Relaxed structures: Li2HfWO6

Shear strain was applied to Li2HfWO6 between [0001] and [1-100]. The strain is the decrease of the right angle between them, in hundredths of a radian. Only the atoms relaxed in the strained cells.

Li2HfWO6 (R3), +1.5% shear strain between [0001] and [1-100], relaxed in PBE (VASP):
10
Lattice="-4.6581 -1.538 2.6036 -4.6243 2.9715 0 -4.6581 -1.538 -2.6036" pbc="T T T"
O -5.664 -0.16 -1.543
O -7.906 1.237 -0.955
O -7.914 -1.532 -0.623
Li -10.841 -0.078 -0.01
W -6.922 -0.06 -0.004
Li -3.977 -0.032 0.004
Hf -4.623 2.958 0.005
O -5.643 1.351 0.653
O -5.648 -1.315 0.867
O -7.889 0.133 1.605

Li2HfWO6 (R3), +3% shear strain between [0001] and [1-100], relaxed in PBE (VASP):
10
Lattice="-4.6694 -1.5729 2.6036 -4.6017 2.9367 0 -4.6694 -1.5729 -2.6036" pbc="T T T"
O -5.674 -0.199 -1.548
O -7.907 1.186 -0.948
O -7.922 -1.586 -0.614
Li -10.842 -0.156 -0.02
W -6.924 -0.12 -0.007
Li -3.983 -0.064 0.009
Hf -4.603 2.909 0.011
O -5.632 1.31 0.645
O -5.644 -1.359 0.86
O -7.873 0.078 1.612

Li2HfWO6 (R3), +4.5% shear strain between [0001] and [1-100], relaxed in PBE (VASP):
10
Lattice="-4.6806 -1.6077 2.6036 -4.5792 2.9018 0 -4.6806 -1.6077 -2.6036" pbc="T T T"
O -5.683 -0.237 -1.552
O -7.907 1.135 -0.941
O -7.93 -1.639 -0.606
Li -10.844 -0.235 -0.029
W -6.927 -0.181 -0.011
Li -3.989 -0.097 0.014
Hf -4.586 2.861 0.018
O -5.62 1.269 0.637
O -5.64 -1.403 0.853
O -7.858 0.024 1.618
